Relaxed structures: MgCdZnO3

Biaxial strain was applied to MgCdZnO3 in the (11-20) plane. Positive strain is tensile. The atoms and the rest of the lattice relaxed, so that the only stress is the imposed one.

MgCdZnO3 (P-3m1), relaxed in PBEsol (Quantum ESPRESSO):
{"group": "P-3m1", "cell": {"a": 3.098, "c": 15.399}, "sites": [["Cd", "1a", 0, 0, 0], ["Cd", "1b", 0, 0, 0.5], ["Mg", "2d", "1/3", "2/3", 0.1716], ["O", "2c", 0, 0, 0.2476], ["O", "2d", "1/3", "2/3", 0.4033], ["O", "2d", "1/3", "2/3", 0.9029], ["Zn", "2d", "1/3", "2/3", 0.6729]]}

MgCdZnO3 (P-3m1), -2% biaxial strain in the (11-20) plane, relaxed in PBEsol (Quantum ESPRESSO):
{"group": "C2/m", "cell": {"a": 5.258, "b": 3.157, "c": 15.092, "beta": 90.0}, "sites": [["Cd", "2b", 0, 0.5, 0], ["Cd", "2d", 0, 0.5, 0.5], ["Mg", "4i", 0.1701, 0, 0.1717], ["O", "4i", 0.003, 0.5, 0.2476], ["O", "4i", 0.1602, 0, 0.4032], ["O", "4i", 0.163, 0, 0.9027], ["Zn", "4i", 0.1708, 0, 0.6729]]}

MgCdZnO3 (P-3m1), -1% biaxial strain in the (11-20) plane, relaxed in PBEsol (Quantum ESPRESSO):
{"group": "C2/m", "cell": {"a": 5.312, "b": 3.126, "c": 15.246, "beta": 90.0}, "sites": [["Cd", "2a", 0, 0, 0], ["Cd", "2c", 0, 0, 0.5], ["Mg", "4i", 0.1685, 0.5, 0.6716], ["O", "4i", 0.0017, 0, 0.7476], ["O", "4i", 0.1631, 0.5, 0.9032], ["O", "4i", 0.1647, 0.5, 0.4028], ["Zn", "4i", 0.169, 0.5, 0.1729]]}

MgCdZnO3 (P-3m1), +1% biaxial strain in the (11-20) plane, relaxed in PBEsol (Quantum ESPRESSO):
{"group": "C2/m", "cell": {"a": 5.419, "b": 3.071, "c": 15.554, "beta": 90.0}, "sites": [["Cd", "2a", 0, 0, 0], ["Cd", "2c", 0, 0, 0.5], ["Mg", "4i", 0.1647, 0.5, 0.6715], ["O", "4i", 0.002, 0, 0.2525], ["O", "4i", 0.1689, 0.5, 0.4031], ["O", "4i", 0.1705, 0.5, 0.9034], ["Zn", "4i", 0.1641, 0.5, 0.1729]]}

MgCdZnO3 (P-3m1), +2% biaxial strain in the (11-20) plane, relaxed in PBEsol (Quantum ESPRESSO):
{"group": "C2/m", "cell": {"a": 5.473, "b": 3.047, "c": 15.708, "beta": 90.0}, "sites": [["Cd", "2a", 0, 0, 0], ["Cd", "2c", 0, 0, 0.5], ["Mg", "4i", 0.1624, 0.5, 0.6714], ["O", "4i", 0.0046, 0, 0.2526], ["O", "4i", 0.1714, 0.5, 0.4033], ["O", "4i", 0.1747, 0.5, 0.9035], ["Zn", "4i", 0.1612, 0.5, 0.1728]]}

MgCdZnO3 (P-3m1), +2% biaxial strain in the (11-20) plane, other dimensions held, relaxed in PBEsol (Quantum ESPRESSO):
{"group": "C2/m", "cell": {"a": 5.473, "b": 3.098, "c": 15.708, "beta": 90.0}, "sites": [["Cd", "2a", 0, 0, 0], ["Cd", "2c", 0, 0, 0.5], ["Mg", "4i", 0.1639, 0.5, 0.6715], ["O", "4i", 0.0031, 0, 0.2522], ["O", "4i", 0.1698, 0.5, 0.4033], ["O", "4i", 0.1719, 0.5, 0.9037], ["Zn", "4i", 0.1635, 0.5, 0.1726]]}
